Computed properties of Li2OsRuF12 (C2)

Li2OsRuF12 was derived from NaRuF6 (P312) by replacing 50% of the Ru by Os in an ordered pattern, then replacing Na by Li.

We optimised the atoms and lattice with plane-wave PBEsol in VASP, keeping the symmetry. For comparison we relaxed it with the machine-learned potential SevenNet-0.

Computing times, on virtual CPUs of a shared Intel Xeon server
Method | k-points | One run
PBEsol (VASP) | 6×4×4 | 2.1 min on 6 CPUs
r2SCAN (VASP) | 6×4×4 | 7.3 min on 6 CPUs
SevenNet-0 | n/a | under 1 s on 1 CPU
One run is the wall time to compute the 16-atom cell from scratch, at fixed geometry with those k-points, plus any analysis of its bands, orbitals and charges, which differs between methods.

A review of the runs doubts the formation energy and band gap from PBEsol (VASP) and r2SCAN (VASP), as a missing or small moment may come from starting with too little spin, or none.

The crystal is monoclinic, C2 (No. 5), with a = 10.378 Å, b = 8.469 Å, c = 4.903 Å, β = 118.1°. Its sites are F 4c (0.3797, 0.074, 0.229), 4c (0.1206, 0.077, 0.268), 4c (0.1205, 0.412, 0.307), 4c (0.3792, 0.412, 0.190), 4c (0.1212, 0.262, 0.783), 4c (0.1198, 0.764, 0.282); Li 4c (0.2558, 0.250, 0.263); Os 2b (0, 0.415, 1/2); Ru 2a (0, 0.918, 0). Li has 6 F at 1.99 to 2.10 Å; Os has 6 F at 1.89 Å; Ru has 6 F at 1.88 to 1.89 Å.

Property | Method and value
Formation energy (eV/atom) | PBEsol gives −1.980, SevenNet-0 gives −2.044
Volume per atom (Å³) | PBEsol gives 11.88, SevenNet-0 gives 13.00
Bulk modulus (GPa) | SevenNet-0 gives 24

It has no band gap in PBEsol. The hybrid HSE06 in the program VASP has no result, as it failed a test of convergence.

At 0 K, SevenNet-0 finds no imaginary vibration in a supercell of 32 atoms.